Relaxed structures: Mn3Ge

In Mn3Ge, one Ge atom in 8 was replaced by Co or Cu. All runs used one cell of 32 atoms, in which the atoms and the lattice relaxed.

Co substituting for Ge in Mn3Ge (Pm-3m), 1 in 8, spin-polarized, relaxed in r2SCAN (VASP):
{"group": "Pm-3m", "cell": {"a": 7.586}, "sites": [["Co", "1a", 0, 0, 0], ["Ge", "1b", 0.5, 0.5, 0.5], ["Ge", "3c", 0, 0.5, 0.5], ["Ge", "3d", 0, 0, 0.5], ["Mn", "12i", 0, 0.2458, 0.2458], ["Mn", "12j", 0.2499, 0.2499, 0.5]]}

Co substituting for Ge in Mn3Ge (Pm-3m), 1 in 8, spin-polarized, relaxed in PBEsol (VASP) (doubtful):
{"group": "Pm-3m", "cell": {"a": 7.146}, "sites": [["Co", "1a", 0, 0, 0], ["Ge", "1b", 0.5, 0.5, 0.5], ["Ge", "3c", 0, 0.5, 0.5], ["Ge", "3d", 0, 0, 0.5], ["Mn", "12i", 0, 0.244, 0.244], ["Mn", "12j", 0.2481, 0.2481, 0.5]]}

Cu substituting for Ge in Mn3Ge (Pm-3m), 1 in 8, spin-polarized, relaxed in r2SCAN (VASP):
{"group": "Pm-3m", "cell": {"a": 7.587}, "sites": [["Cu", "1a", 0, 0, 0], ["Ge", "1b", 0.5, 0.5, 0.5], ["Ge", "3c", 0, 0.5, 0.5], ["Ge", "3d", 0, 0, 0.5], ["Mn", "12i", 0, 0.2494, 0.2494], ["Mn", "12j", 0.2505, 0.2505, 0.5]]}

Cu substituting for Ge in Mn3Ge (Pm-3m), 1 in 8, spin-polarized, relaxed in PBEsol (VASP):
{"group": "Pm-3m", "cell": {"a": 7.158}, "sites": [["Cu", "1a", 0, 0, 0], ["Ge", "1b", 0.5, 0.5, 0.5], ["Ge", "3c", 0, 0.5, 0.5], ["Ge", "3d", 0, 0, 0.5], ["Mn", "12i", 0, 0.2469, 0.2469], ["Mn", "12j", 0.2492, 0.2492, 0.5]]}
